SrCa3Cu2Sb2 (P-4m2)

SrCa3Cu2Sb2 was built from Sr2AuSb (Fm-3m) by replacing Au by Cu, then replacing 75% of the Sr by Ca in an ordered pattern.

How was it computed?
We optimised the atoms and lattice with plane-wave r2SCAN in VASP, keeping the symmetry. For comparison we relaxed it with PBEsol (VASP) and the machine-learned potential SevenNet-l3i5+D3(BJ).

Computing times, on virtual CPUs of a shared Intel Xeon server
Method | k-points | One run
r2SCAN (VASP) | 4×4×3 | 3.5 min on 2 CPUs
PBEsol (VASP) | 4×4×3 | 2.7 min on 1 CPU
HSE12s (VASP) | 3×3×2 | 3.8 min on 6 CPUs
HSE06 (VASP) | 3×3×2 | 3.2 min on 16 CPUs
SevenNet-l3i5+D3(BJ) | n/a | under 1 s on 1 CPU
One run is the wall time to compute the 8-atom cell from scratch, at fixed geometry with those k-points, plus any analysis of its bands, orbitals and charges, which differs between methods. Semilocal runs correct the energies, forces and stresses of HSE06 (VASP) for a coarse k-mesh, and a single run's time leaves them out.

Spin-orbit coupling is left out of the properties listed below, though the crystal holds Sb.

Where are the atoms?
{"space_group": "P-4m2 (No. 115)", "abc_angstrom": [5.341, 5.341, 7.496], "angles": [90, 90, 90], "sites": [["Ca", "1d", 0, 0, 0.5], ["Ca", "1b", 0.5, 0.5, 0], ["Ca", "1a", 0, 0, 0], ["Sr", "1c", 0.5, 0.5, 0.5], ["Sb", "2g", 0.5, 0, 0.2376], ["Cu", "2g", 0, 0.5, 0.2335]]}

What is known of its stability?
At 0 K, PBEsol finds no imaginary vibration at the zone centre, though SevenNet-l3i5+D3(BJ) finds it unstable, with imaginary vibration in a supercell of 64 atoms (down to 30i cm⁻¹). Its r2SCAN energy of mixing from Sr2CuSb and Ca2CuSb in the Fm-3m structure is +9 meV/atom.

What does the calculation predict?
Property | Method and value
Band gap (eV) | r2SCAN gives 0.21, PBEsol gives 0.06
Formation energy (eV/atom) | r2SCAN gives −0.611, PBEsol gives −0.533, SevenNet-l3i5+D3(BJ) gives −0.545
Volume per atom (Å³) | r2SCAN gives 26.73, PBEsol gives 25.70, SevenNet-l3i5+D3(BJ) gives 25.58
Bulk modulus (GPa) | r2SCAN gives 43, PBEsol gives 43, SevenNet-l3i5+D3(BJ) gives 47

The r2SCAN gap is so narrow that the bands may be crossed or inverted.